Relaxed structures: Ta

In pure Ta, one Ta atom in 32 was replaced by Sc, Y or Hf. All runs used one cell of 32 atoms, in which the atoms and the lattice relaxed.

Sc substituting for Ta in Ta (Im-3m), 1 in 32, relaxed in HSE06:
{"group": "Fm-3m", "cell": {"a": 13.267}, "sites": [["Sc", "4a", 0, 0, 0], ["Ta", "4b", 0, 0, 0.5], ["Ta", "8c", 0.25, 0.25, 0.25], ["Ta", "24d", 0, 0.25, 0.25], ["Ta", "24e", 0, 0, 0.2501], ["Ta", "32f", 0.1249, 0.1249, 0.3751], ["Ta", "32f", 0.1276, 0.1276, 0.1276]]}

Hf substituting for Ta in Ta (Im-3m), 1 in 32, relaxed in HSE06:
{"group": "Fm-3m", "cell": {"a": 13.269}, "sites": [["Hf", "4a", 0, 0, 0], ["Ta", "4b", 0, 0, 0.5], ["Ta", "8c", 0.25, 0.25, 0.25], ["Ta", "24d", 0, 0.25, 0.25], ["Ta", "24e", 0, 0, 0.2493], ["Ta", "32f", 0.1246, 0.1246, 0.3754], ["Ta", "32f", 0.1273, 0.1273, 0.1273]]}
